Computed properties of Cs2RuBr6 (Fm-3m)

Cs2RuBr6 was derived from K2RuBr6 (Fm-3m) by replacing K by Cs.

How was it computed?
Our DFT code relaxed the cell in r2SCAN, with our DFT code's soft PAW datasets, plane waves to 500 eV, Gaussian smearing of 0.1 eV. A copy was also relaxed with PBEsol (our DFT code).

Computing times, on virtual CPUs of a shared AMD EPYC server
Method | k-points | One run
r2SCAN (our DFT code) | 6×6×6 | 61 s on 1 CPU
r2SCAN (VASP) | 6×6×6 | not given
PBEsol (our DFT code) | 6×6×6 | 42 s on 1 CPU
LAK (VASP) | 6×6×6 | not given
OFR2 (VASP) | 6×6×6 | not given
PBEsol+DMFT (w2dynamics) | 6×6×6 | not given
One run is the wall time to compute the 9-atom cell from scratch, at fixed geometry with those k-points, plus any analysis of its bands, orbitals and charges, which differs between methods. DMFT's k-points and times are for primitive cells, which can have fewer atoms, and one run covers its bands and all the iterations of its loop.

r2SCAN often misses the gap of magnetic compounds like this one. The formation energy's elemental references include the Br2 molecule. Bulk Cs2RuBr6 was computed with parallel spins. At its relaxed geometry under PBEsol, the lower of two antiparallel starts ends about 20 meV per magnetic atom higher, and no other order was tried. A review of the runs doubts the band gap from r2SCAN (our DFT code), as the run may have ended in a false, metastable or unconverged electronic or spin state.

What does the calculation predict?
Property | Method and value
Formation energy (eV/atom) | r2SCAN gives −1.329, PBEsol gives −1.161
Spin moment per atom (μB) | r2SCAN gives 0.22, PBEsol gives 0.22
Volume per atom (Å³) | r2SCAN gives 34.52, PBEsol gives 32.42
Bulk modulus (GPa) | PBEsol gives 12

It has no band gap in r2SCAN. The machine-learned potential SevenNet-l3i5 disagrees on the volume per atom, giving 36.99 Å³. The hybrid HSE06 in our DFT code has no result, as its electronic state failed the program's own checks. The hybrid HISS in our DFT code has no result, as its electronic state failed the program's own checks. Dynamical mean-field theory (PBEsol+DMFT in w2dynamics; U = 4.8 eV and J = 0.62 eV on Ru d; a static U of 3 eV on Br p) describes the paramagnet at 600 K. Such results depend on U and J, and a gap is typically 0.6 eV off. The paramagnet is an insulator, whose states are 68% Ru d just below the gap and 78% just above. It has a gap of about 0.5 eV and unscreened d moments of up to 1.8 μB.

What is known of its stability?
At 0 K, r2SCAN finds it unstable, with imaginary vibration at the zone centre (down to 155i cm⁻¹), though r2SCAN in the program VASP finds no imaginary vibration at the zone centre.

Where are the atoms?
The crystal is cubic (Fm-3m). Its primitive cell in POSCAR format:
Cs2RuBr6
1.0
0 5.3759 5.3759
5.3759 0 5.3759
5.3759 5.3759 0
Cs Br Ru
2 6 1
Direct
0.25 0.25 0.25
0.75 0.75 0.75
0.7674 0.2326 0.2326
0.2326 0.7674 0.7674
0.2326 0.7674 0.2326
0.7674 0.2326 0.7674
0.2326 0.2326 0.7674
0.7674 0.7674 0.2326
0 0 0